Cubic YTi3N4 from first principles

YTi3N4 was derived from ScN (Fm-3m) by replacing 75% of the Sc by Ti in an ordered pattern, then replacing Sc by Y.

Method
The geometry is from PBE (VASP, 520 eV cutoff) under symmetry constraints. Values from the machine-learned potential PET-OMat-S follow a separate relaxation.

Computing times, on virtual CPUs of a shared server
Method | k-points | One run
PBE (VASP) | 8×8×8 | 88 s on 1 CPU
rSCAN (VASP) | 8×8×8 | 5.4 min on 1 CPU
PET-OMat-S | n/a | under 1 s on 1 CPU
One run is the wall time to compute the 8-atom cell from scratch, at fixed geometry with those k-points, plus any analysis of its bands, orbitals and charges, which differs between methods.

The density of states is a broadened average over interpolated bands, and can be 20% or more from the value at the Fermi level itself.

Structure
The crystal is cubic (Pm-3m). Its primitive cell in JSON:
{"lattice_angstrom": [[4.4347, 0.0, 0.0], [0.0, 4.4347, 0.0], [0.0, 0.0, 4.4347]], "species": ["N", "N", "N", "N", "Ti", "Ti", "Ti", "Y"], "fractional": [[0.5, 0.5, 0.5], [0.5, 0.0, 0.0], [0.0, 0.0, 0.5], [0.0, 0.5, 0.0], [0.0, 0.0, 0.0], [0.0, 0.5, 0.5], [0.5, 0.5, 0.0], [0.5, 0.0, 0.5]]}

Properties
Formation energy (eV/atom): PBE gives −1.514, PET-OMat-S gives −1.570
Volume per atom (Å³): PBE gives 10.90, PET-OMat-S gives 10.91
Bulk modulus (GPa): PBE gives 230, PET-OMat-S gives 228
Density of states at E_F (states/eV per atom): PBE gives 0.43
Shear modulus (GPa): PBE gives 159, PET-OMat-S gives 141

It has no band gap in PBE, and the states at the Fermi level are mainly Ti d. The tight-binding model GFN1-xTB disagrees on the volume per atom, giving 9.07 Å³.

Stability
At 0 K, PBE finds no imaginary vibration at the zone centre, though PET-OMat-S finds it unstable, with imaginary vibration in a supercell of 64 atoms (down to 27i cm⁻¹).